Relaxed structures: Ba3Ca

One point defect at a time was put into Ba3Ca: Ba-on-Ca antisite; Ba vacancy (next to 12 Ba and 2 Ca); Ne interstitial. The perfect cell has 32 atoms. Its lattice was held, and the atoms relaxed.

Ba3Ca (P4/mmm), relaxed in r2SCAN:
{"group": "P4/mmm", "cell": {"a": 5.02, "c": 9.462}, "sites": [["Ba", "1a", 0, 0, 0], ["Ba", "2h", 0.5, 0.5, 0.2662], ["Ca", "1b", 0, 0, 0.5]]}

Ba3Ca (P4/mmm), relaxed in PBEsol:
{"group": "P4/mmm", "cell": {"a": 4.776, "c": 9.372}, "sites": [["Ba", "1a", 0, 0, 0], ["Ba", "2h", 0.5, 0.5, 0.2652], ["Ca", "1b", 0, 0, 0.5]]}

A neutral Ba-on-Ca antisite in Ba3Ca (P4/mmm), 32-atom cell, relaxed in r2SCAN:
{"group": "I4/mmm", "cell": {"a": 14.198, "c": 18.925}, "sites": [["Ba", "2b", 0, 0, 0.5], ["Ba", "4d", 0, 0.5, 0.25], ["Ba", "4e", 0, 0, 0.2467], ["Ba", "8f", 0.25, 0.25, 0.25], ["Ba", "16n", 0, 0.2506, 0.1163], ["Ba", "16n", 0, 0.2531, 0.38], ["Ca", "2a", 0, 0, 0], ["Ca", "4c", 0, 0.5, 0], ["Ca", "8h", 0.248, 0.248, 0.5]]}

A neutral Ba-on-Ca antisite in Ba3Ca (P4/mmm), 32-atom cell, relaxed in PBEsol:
{"group": "I4/mmm", "cell": {"a": 13.509, "c": 18.744}, "sites": [["Ba", "2b", 0, 0, 0.5], ["Ba", "4d", 0, 0.5, 0.25], ["Ba", "4e", 0, 0, 0.2489], ["Ba", "8f", 0.25, 0.25, 0.25], ["Ba", "16n", 0, 0.2505, 0.117], ["Ba", "16n", 0, 0.2531, 0.3804], ["Ca", "2a", 0, 0, 0], ["Ca", "4c", 0, 0.5, 0], ["Ca", "8h", 0.2485, 0.2485, 0.5]]}

A neutral Ba vacancy (next to 12 Ba and 2 Ca) in Ba3Ca (P4/mmm), 32-atom cell, relaxed in r2SCAN:
{"group": "I4/mmm", "cell": {"a": 14.198, "c": 18.925}, "sites": [["Ba", "2b", 0, 0, 0.5], ["Ba", "4c", 0, 0.5, 0], ["Ba", "8h", 0.2407, 0.2407, 0.5], ["Ba", "16n", 0, 0.2374, 0.1293], ["Ba", "16n", 0, 0.2546, 0.3643], ["Ca", "4d", 0, 0.5, 0.25], ["Ca", "4e", 0, 0, 0.2648], ["Ca", "8f", 0.25, 0.25, 0.25]]}

A neutral Ba vacancy (next to 12 Ba and 2 Ca) in Ba3Ca (P4/mmm), 32-atom cell, relaxed in PBEsol:
{"group": "I4/mmm", "cell": {"a": 13.509, "c": 18.744}, "sites": [["Ba", "2b", 0, 0, 0.5], ["Ba", "4c", 0, 0.5, 0], ["Ba", "8h", 0.2415, 0.2415, 0.5], ["Ba", "16n", 0, 0.2388, 0.1285], ["Ba", "16n", 0, 0.2544, 0.366], ["Ca", "4d", 0, 0.5, 0.25], ["Ca", "4e", 0, 0, 0.263], ["Ca", "8f", 0.25, 0.25, 0.25]]}

A neutral Ne interstitial in Ba3Ca (P4/mmm), 32-atom cell, relaxed in r2SCAN:
33
Lattice="10.0397 0 9.4624 0 10.0397 9.4624 0 -10.0397 9.4624" pbc="T T T"
Ca 0.049 -0.041 4.643
Ba 2.534 -2.522 6.866
Ba 2.49 2.473 6.868
Ba 0.014 -0.042 9.402
Ba 5.021 0.021 9.428
Ba 0.028 5.014 9.402
Ba 5.014 4.863 9.793
Ba 2.44 -7.579 11.861
Ba 2.509 -2.518 11.901
Ba 7.53 -2.523 11.902
Ba 2.501 7.531 11.911
Ba 2.409 2.416 11.952
Ba 7.628 2.423 11.951
Ca 5.013 -5.179 13.788
Ca 0.019 -5.021 14.104
Ca 5.024 0.021 14.102
Ca 5.014 4.922 14.134
Ba 7.546 -7.56 16.33
Ba 2.422 -2.459 16.292
Ba 7.622 -2.461 16.29
Ba 2.462 2.455 16.338
Ba 7.578 2.461 16.336
Ba 7.505 7.512 16.327
Ne 5.032 -4.063 16.548
Ba 5.019 4.958 18.839
Ba 10.015 -5.025 18.864
Ba 5.025 0.007 18.894
Ba 7.599 2.467 21.327
Ba 7.537 -2.516 21.374
Ca 5.023 0.05 23.541
Ca 9.984 -0.043 23.57
Ca 10.031 5.019 23.568
Ba 10.018 -0.041 28.325

A neutral Ne interstitial in Ba3Ca (P4/mmm), 32-atom cell, relaxed in PBEsol:
33
Lattice="9.552 0 9.3722 0 9.552 9.3722 0 -9.552 9.3722" pbc="T T T"
Ca 0.066 0.001 4.608
Ba 2.408 -2.411 6.809
Ba 2.387 2.361 6.817
Ba 0.035 -0.021 9.314
Ba 4.774 0.009 9.339
Ba 0.025 4.755 9.331
Ba 4.787 4.632 9.703
Ba 2.331 -7.229 11.721
Ba 2.372 -2.379 11.796
Ba 7.183 -2.376 11.792
Ba 2.313 2.298 11.838
Ba 7.242 2.29 11.84
Ba 2.364 7.169 11.796
Ca 4.783 -4.924 13.623
Ca 0.008 -4.811 13.956
Ca 4.774 0.008 13.998
Ca 4.783 4.702 13.977
Ba 2.225 -2.321 16.145
Ba 7.317 -2.326 16.149
Ba 7.163 -7.193 16.191
Ba 7.203 2.349 16.202
Ba 2.353 2.356 16.201
Ba 7.148 7.149 16.182
Ne 4.758 -3.939 16.321
Ba 9.524 -4.793 18.704
Ba 4.774 -0.026 18.682
Ba 4.779 4.735 18.689
Ba 7.222 2.318 21.089
Ba 7.187 -2.375 21.168
Ca 4.774 0.038 23.316
Ca 9.49 0.007 23.349
Ca 9.531 4.74 23.331
Ba 9.523 -0.016 28.06
